Relaxed structures: PbI2

In a sheet of PbI2, one Pb atom in 12 was replaced by Tl or Bi. All runs used one cell of 36 atoms, in which the atoms and the in-plane lattice relaxed.

A sheet of PbI2, relaxed in PBEsol (Quantum ESPRESSO):
36
Lattice="13.6168 7.8617 0 -13.6168 7.8617 0 0 0 16.7908" pbc="T T F"
I 0 0 6.531
I -6.808 3.931 6.531
I -2.269 3.931 6.531
I 2.269 3.931 6.531
I 6.808 3.931 6.531
I -9.078 7.862 6.531
I -4.539 7.862 6.531
I 0 7.862 6.531
I 4.539 7.862 6.531
I 9.078 7.862 6.531
I -2.269 11.793 6.531
I 2.269 11.793 6.531
Pb -4.539 2.621 8.395
Pb 0 2.621 8.395
Pb 4.539 2.621 8.395
Pb -11.347 6.551 8.395
Pb -6.808 6.551 8.395
Pb -2.269 6.551 8.395
Pb 2.269 6.551 8.395
Pb 6.808 6.551 8.395
Pb 11.347 6.551 8.395
Pb -4.539 10.482 8.395
Pb 0 10.482 8.395
Pb 4.539 10.482 8.395
I -2.269 1.31 10.259
I 2.269 1.31 10.259
I -9.078 5.241 10.259
I -4.539 5.241 10.259
I 0 5.241 10.259
I 4.539 5.241 10.259
I 9.078 5.241 10.259
I -6.808 9.172 10.259
I -2.269 9.172 10.259
I 2.269 9.172 10.259
I 6.808 9.172 10.259
I 0 13.103 10.259

Tl substituting for Pb in a sheet of PbI2, 1 in 12, spin-polarized, relaxed in PBEsol (Quantum ESPRESSO):
36
Lattice="13.589 7.8456 0 -13.589 7.8456 0 0 0 16.7908" pbc="T T F"
I 0 0.018 6.532
I -6.789 3.92 6.529
I -2.249 3.914 6.532
I 2.249 3.914 6.532
I 6.789 3.92 6.529
I -9.059 7.845 6.526
I -4.525 7.842 6.529
I 0 7.846 6.526
I 4.525 7.842 6.529
I 9.059 7.845 6.526
I -2.264 11.775 6.529
I 2.264 11.775 6.529
Pb -4.516 2.615 8.395
Tl 0 2.615 8.395
Pb 4.516 2.615 8.395
Pb -11.331 6.55 8.395
Pb -6.794 6.538 8.395
Pb -2.258 6.526 8.395
Pb 2.258 6.526 8.395
Pb 6.794 6.538 8.395
Pb 11.331 6.55 8.395
Pb -4.53 10.461 8.395
Pb 0 10.461 8.395
Pb 4.53 10.461 8.395
I -2.249 1.317 10.259
I 2.249 1.317 10.259
I -9.064 5.234 10.261
I -4.53 5.231 10.264
I 0 5.212 10.259
I 4.53 5.231 10.264
I 9.064 5.234 10.261
I -2.264 9.147 10.261
I 2.264 9.147 10.261
I -6.8 9.156 10.261
I 6.8 9.156 10.261
I 0 13.075 10.264

Bi substituting for Pb in a sheet of PbI2, 1 in 12, spin-polarized, relaxed in PBEsol (Quantum ESPRESSO):
36
Lattice="13.7721 7.9513 0 -13.7721 7.9513 0 0 0 16.7908" pbc="T T F"
I -6.912 3.99 6.548
I 6.912 3.99 6.548
I -4.616 7.967 6.548
I 4.616 7.967 6.548
I -2.296 11.897 6.548
I 2.296 11.897 6.548
I -9.181 7.951 6.566
I 0 7.952 6.566
I 9.181 7.951 6.566
I 0 0.02 6.656
I -2.278 3.966 6.656
I 2.278 3.966 6.656
Bi 0 2.65 8.395
Pb -6.886 6.626 8.395
Pb 6.886 6.626 8.395
Pb -2.33 6.686 8.395
Pb 2.33 6.686 8.395
Pb -9.112 10.602 8.395
Pb -4.591 10.602 8.395
Pb 0 10.602 8.395
Pb 4.591 10.602 8.395
Pb 9.112 10.602 8.395
Pb -2.33 14.518 8.395
Pb 2.33 14.518 8.395
I -2.278 1.335 10.134
I 2.278 1.335 10.134
I 0 5.281 10.134
I -9.156 5.286 10.242
I -4.592 5.301 10.225
I 4.592 5.301 10.225
I 9.156 5.286 10.242
I -6.86 9.262 10.242
I -2.296 9.306 10.242
I 2.296 9.306 10.242
I 6.86 9.262 10.242
I 0 13.251 10.225
